Trigonal MgCd3Hg2Te6 from first principles

The starting structure is that of CdTe (P6_3mc), with 1/6 of the Cd replaced by Mg and 1/3 of the Cd replaced by Hg in one ordered arrangement.

How was it computed?
Our DFT code relaxed the cell in r2SCAN, with our DFT code's soft PAW datasets, plane waves to 500 eV, Gaussian smearing of 0.02 eV. That geometry also served for the hybrid HSE06 (VASP). A copy was also relaxed with PBEsol (our DFT code).

Computing times, on virtual CPUs of a shared AMD EPYC server
Method | k-points | One run
r2SCAN (our DFT code) | 6×6×1 | 52 s on 1 CPU
r2SCAN (VASP) | 6×6×1 | not given
PBEsol (our DFT code) | 6×6×1 | 30 s on 1 CPU
mTASK (VASP) | 6×6×1 | not given
r2SCAN+D4 (VASP) | 6×6×1 | not given
TPSSh (VASP) | 3×3×1 | not given
HSE06 (VASP) | 3×3×1 | not given
One run is the wall time to compute the 12-atom cell from scratch, at fixed geometry with those k-points, plus any analysis of its bands, orbitals and charges, which differs between methods.

Spin-orbit coupling is left out of the properties listed below, though the crystal holds Hg and Te.

Where are the atoms?
Trigonal, P3m1 (No. 156), with a = 4.628 Å, c = 22.729 Å
Mg 1b (1/3, 2/3, 0.6658)
Cd 1b (1/3, 2/3, 0.9989), 1c (2/3, 1/3, 0.5021), 1c (2/3, 1/3, 0.8319)
Te 1b (1/3, 2/3, 0.1241), 1c (2/3, 1/3, 0.2920), 1b (1/3, 2/3, 0.4600), 1c (2/3, 1/3, 0.6275), 1b (1/3, 2/3, 0.7894), 1c (2/3, 1/3, 0.9570)
Hg 1c (2/3, 1/3, 0.1667), 1b (1/3, 2/3, 0.3345)

What does the calculation predict?
Property | Method and value
Band gap (eV) | r2SCAN gives 0.48, HSE06 gives 0.87, PBEsol gives 0.13
Formation energy (eV/atom) | r2SCAN gives −0.519, PBEsol gives −0.369
Volume per atom (Å³) | r2SCAN gives 35.13, PBEsol gives 34.17
Bulk modulus (GPa) | PBEsol gives 40
Harmonic-mean electron mass (m_e) | r2SCAN gives 0.058
Harmonic-mean hole mass (m_e) | r2SCAN gives 0.15

In r2SCAN the gap is direct; the valence edge is mainly Te p; the conduction edge is mainly Hg s and Te s.

What is known of its stability?
At 0 K, r2SCAN finds no imaginary vibration at the zone centre.